Relaxed structures: KNi2Se2

Films of KNi2Se2 with (100) faces were cut to different thicknesses. Each has the bulk's composition, and bare surfaces. The in-plane lattice was held at the bulk's, and all atoms relaxed.

KNi2Se2 (I4/mmm), relaxed in WC (SIESTA):
{"group": "I4/mmm", "cell": {"a": 3.898, "c": 12.843}, "sites": [["K", "2a", 0, 0, 0], ["Ni", "4d", 0, 0.5, 0.25], ["Se", "4e", 0, 0, 0.3567]]}

The (100) surface of KNi2Se2 (I4/mmm), 3.9 Å film, relaxed in WC (SIESTA):
10
Lattice="3.8999 0 0 0 12.8243 0 0 0 14.9359" pbc="T T F"
Se 1.95 2.504 5.915
Se 1.95 10.321 5.915
Ni 0 3.264 6.777
Ni 0 9.561 6.777
K 0 0 7.195
K 1.95 6.412 7.741
Ni 1.95 3.149 8.159
Ni 1.95 9.676 8.159
Se 0 3.908 9.021
Se 0 8.916 9.021

The (100) surface of KNi2Se2 (I4/mmm), 5.8 Å film, relaxed in WC (SIESTA):
15
Lattice="3.8999 0 0 0 12.8243 0 0 0 16.8717" pbc="T T F"
Se 1.95 2.177 6.27
K 1.95 6.412 6.309
Se 1.95 10.647 6.27
Ni 0 2.877 7.154
Ni 0 9.948 7.154
K 0 0 8.436
Ni 1.95 3.528 8.436
Se 0 4.88 8.436
Se 0 7.944 8.436
Ni 1.95 9.296 8.436
Ni 0 2.877 9.718
Ni 0 9.948 9.718
Se 1.95 2.177 10.602
K 1.95 6.412 10.563
Se 1.95 10.647 10.602

The (100) surface of KNi2Se2 (I4/mmm), 7.7 Å film, relaxed in PBEsol (VASP):
20
Lattice="3.8805 0 0 0 12.7798 0 0 0 18.8076" pbc="T T F"
Se 1.94 2.979 6.272
Se 1.94 9.801 6.272
K 1.94 6.39 6.555
K 0 0 7.212
Ni 0 3.373 7.306
Ni 0 9.406 7.306
Ni 1.94 3.666 8.797
Ni 1.94 9.114 8.797
Se 0 4.905 9.015
Se 0 7.875 9.015
Se 1.94 1.485 9.793
Se 1.94 11.295 9.793
Ni 0 2.724 10.011
Ni 0 10.056 10.011
Ni 1.94 3.016 11.501
Ni 1.94 9.763 11.501
K 1.94 6.39 11.595
K 0 0 12.252
Se 0 3.411 12.535
Se 0 9.369 12.535

The (100) surface of KNi2Se2 (I4/mmm), 7.7 Å film, relaxed in WC (SIESTA):
20
Lattice="3.8999 0 0 0 12.8243 0 0 0 18.8076" pbc="T T F"
Se 1.95 2.975 6.24
Se 1.95 9.849 6.24
K 1.95 6.412 6.639
K 0 0 7.219
Ni 0 3.343 7.363
Ni 0 9.482 7.363
Ni 1.95 3.692 8.823
Ni 1.95 9.132 8.823
Se 0 4.963 9.06
Se 0 7.862 9.06
Se 1.95 1.449 9.748
Se 1.95 11.375 9.748
Ni 0 2.72 9.984
Ni 0 10.104 9.984
Ni 1.95 3.07 11.445
Ni 1.95 9.755 11.445
K 1.95 6.412 11.589
K 0 0 12.168
Se 0 3.437 12.567
Se 0 9.388 12.567
